InGa2BSb4 (Pm)

This crystal was built from InGa2BAs4 (Pm; itself made from GaAs by substitution) by replacing As by Sb.

r2SCAN: meta-GGA DFT (our DFT code), gave the structure
PBEsol: plane-wave DFT (our DFT code), relaxed for itself
MACE-MPA-0: machine-learned potential, relaxed for itself
HISS: hybrid DFT (our DFT code), relaxed for itself

Computing times, on virtual CPUs of a shared AMD EPYC server
Method | k-points | One run
r2SCAN (our DFT code) | 6×10×6 | 4.7 min on 1 CPU
PBEsol (our DFT code) | 6×10×6 | 3 min on 1 CPU
rMS-RPBEl (VASP) | 6×10×6 | not given
revTPSS (VASP) | 6×10×6 | not given
HISS (our DFT code) | 6×10×6 | 2.2 min on 12 CPUs
HSE06 (our DFT code) | 6×10×6 | 1.9 min on 12 CPUs
MACE-MPA-0 | n/a | under 1 s on 1 CPU
One run is the wall time to compute the 8-atom cell from scratch, at fixed geometry with those k-points, plus any analysis of its bands, orbitals and charges, which differs between methods.

The hardness isn't simulated, but is estimated as 0.151 times the shear modulus, by Teter's empirical rule. In tests on known covalent crystals, that was typically within 20% of the measured hardness, and at times 50% off. It leaves out the hardening of real samples by alloying, dopants and other defects. HISS tends to make a metal's bands too wide and its moments too large, so a GGA is often nearer to measurement. HISS is a doubly range-separated hybrid on PBE, with exact exchange only at middle range. The density of states is a broadened average over interpolated bands, and can be 20% or more from the value at the Fermi level itself.

Property | r2SCAN | PBEsol | MACE-MPA-0 | HISS
Formation energy (eV/atom) | 0.057 | 0.156 | 0.103 | n/a
Volume per atom (Å³) | 27.50 | 27.04 | 28.29 | 26.86
Bulk modulus (GPa) | n/a | 55 | 49 | n/a
Vickers hardness estimate (GPa) | n/a | 4.5 | 3.0 | n/a
Density of states at E_F (states/eV per atom) | 0.04 | 0.07 | n/a | n/a
Shear modulus (GPa) | n/a | 30 | 20 | n/a

It has no band gap in r2SCAN.

At 0 K, r2SCAN finds no imaginary vibration at the zone centre. In r2SCAN it is unstable against its elements.

The crystal is monoclinic (Pm). Its primitive cell in extended XYZ format, in Å:
8
Lattice="7.4663 0 -0.035 0 4.2383 0 -2.5218 0 6.9644" pbc="T T T"
B 2.492 0 3.445
Ga -2.514 0 6.955
Ga 3.737 2.119 -0.013
Sb 1.465 2.119 4.245
Sb 2.488 0 1.044
Sb 4.661 0 4.295
Sb 6.217 2.119 0.763
In -1.239 2.119 3.519